TaW3B4 (Cm)

TaW3B4 was derived from WB (Cmcm) by replacing 25% of the W by Ta in an ordered pattern.

Structure relaxed by r2SCAN in the program VASP. Also run on that structure: RPA@r2SCAN (VASP). Relaxed separately: PBEsol (GPAW) and the machine-learned potential MACE-MPA-0.

Computing times, on virtual CPUs of a shared AMD EPYC server
Method | k-points | One run
r2SCAN (VASP) | 8×8×8 | not given
r2SCAN (GPAW) | 8×8×8 | 3.7 min on 8 CPUs
PBEsol (GPAW) | 8×8×8 | 1.9 min on 6 CPUs
RPA@r2SCAN (VASP) | n/a | not given
MACE-MPA-0 | n/a | under 1 s on 1 CPU
One run is the wall time to compute the 8-atom cell from scratch, at fixed geometry with those k-points, plus any analysis of its bands, orbitals and charges, which differs between methods. The RPA's time for a cell covers about twenty starts of its program, on the primitive cell and several k-meshes, which count as one run.

The RPA's numerical error is about 5 meV per atom in a crystal with a clear gap and 15 in one without, or at times three times that, so it doesn't resolve smaller differences. The density of states is a broadened average over interpolated bands, and can be 20% or more from the value at the Fermi level itself.

The crystal is monoclinic (Cm). Its primitive cell in extended XYZ format, in Å:
8
Lattice="3.1968 -0.0004 3.104 -3.1968 0.0004 3.104 1.5989 -4.262 0" pbc="T T T"
B -1.586 -0.509 3.88
B 1.587 -0.529 3.88
B 3.197 -3.75 2.333
B 0.001 -3.749 2.323
Ta 1.599 -3.007 0.776
W 1.599 -3.044 3.88
W 0 -1.229 5.443
W 0 -1.229 2.317

At 0 K, MACE-MPA-0 finds no imaginary vibration in a supercell of 64 atoms. Its r2SCAN energy of mixing from WB and TaB in the Cmcm structure is −10 meV/atom. In RPA@r2SCAN (VASP), at the r2SCAN geometry, this crystal's energy of mixing from WB and TaB in the Cmcm structure is −11.8 meV/atom. Between two structures, the frozen 4f shell of Ta or W can add up to 5 meV per atom for each 1% by which their volumes differ.

Property | Method and value
Formation energy (eV/atom) | r2SCAN gives −0.491, PBEsol gives −0.542, RPA@r2SCAN gives −0.485, MACE-MPA-0 gives −0.496
Volume per atom (Å³) | r2SCAN gives 10.57, PBEsol gives 10.46, MACE-MPA-0 gives 10.70
Bulk modulus (GPa) | MACE-MPA-0 gives 378
Density of states within 0.4 eV of E_F (states/eV per atom) | r2SCAN gives 0.35, PBEsol gives 0.36

It has no band gap in r2SCAN, and the states at the Fermi level are mainly W d.